Computed properties of Sr2B2SiO7 (P-421m)

Sr2B2SiO7 was built from Ca2B2SiO7 (P-421m) by replacing Ca by Sr.

How was it computed?
The geometry is from r2SCAN (VASP, 520 eV cutoff) under symmetry constraints. Single-point runs followed with the hybrid HSE06 (VASP). Values from PBEsol (VASP) follow a separate relaxation.

Computing times, on virtual CPUs of a shared Intel Xeon server
Method | k-points | One run
r2SCAN (VASP) | 3×3×5 | 4.6 min on 4 CPUs
PBEsol (VASP) | 3×3×5 | 3 min on 1 CPU
SCAN (VASP) | 3×3×5 | 11 min on 1 CPU
DD-r2SCANH (VASP) | 2×2×3 | 3.1 min on 12 CPUs
HSE06 (VASP) | 2×2×3 | 2.6 min on 12 CPUs
HSE06+BSE (VASP) | 3×3×5 | 18 min on 16 CPUs
One run is the wall time to compute the 24-atom cell from scratch, at fixed geometry with those k-points, plus any analysis of its bands, orbitals and charges, which differs between methods. One run of DD-r2SCANH (VASP) leaves out the run for its permittivity. The time of a method with +BSE in its name includes its semilocal bands and screening, but not the run whose gap it borrows.

What does the calculation predict?
Property | Method and value
Band gap (eV) | r2SCAN gives 5.81, HSE06 gives 6.95, PBEsol gives 5.11
Formation energy (eV/atom) | r2SCAN gives −3.047, PBEsol gives −2.904
Volume per atom (Å³) | r2SCAN gives 11.18, PBEsol gives 11.09
Harmonic-mean electron mass (m_e) | r2SCAN gives 0.570, PBEsol gives 0.543

In r2SCAN the gap is indirect; the valence edge is mainly O p. Excitons were added by the Bethe-Salpeter equation (HSE06+BSE, in VASP), on PBEsol bands moved rigidly to the gap of HSE06. The equation's k-mesh and limited bands can put its refractive index 5% off, or 10% near the absorption edge. HSE06's gap is often 1 to 3 eV too narrow in a wide-gap crystal, and about 1 eV in a thin film, which puts the excitons too low by as much, and an index up to 15% too high. In HSE06+BSE, the mean refractive index at 589 nm is 1.79.

What is known of its stability?
At 0 K, the machine-learned potential SevenNet-0 finds no imaginary vibration in a supercell of 48 atoms.

Where are the atoms?
data_Sr2B2SiO7
_symmetry_space_group_name_H-M 'P-421m'
_symmetry_Int_Tables_number 113
_cell_length_a 7.251
_cell_length_b 7.251
_cell_length_c 5.102
_cell_angle_alpha 90
_cell_angle_beta 90
_cell_angle_gamma 90
loop_
_atom_site_label
_atom_site_fract_x
_atom_site_fract_y
_atom_site_fract_z
B1 0.1307 0.3693 0.0315
O1 0 0.5 0.1443
O2 0.6437 0.1437 0.2371
O3 0.0756 0.1775 0.1725
Si1 0 0 0
Sr1 0.3379 0.1621 0.4896

Sr has 8 O at 2.43 to 2.70 Å; Si has 4 O at 1.65 Å; B has 4 O at 1.38 to 1.62 Å.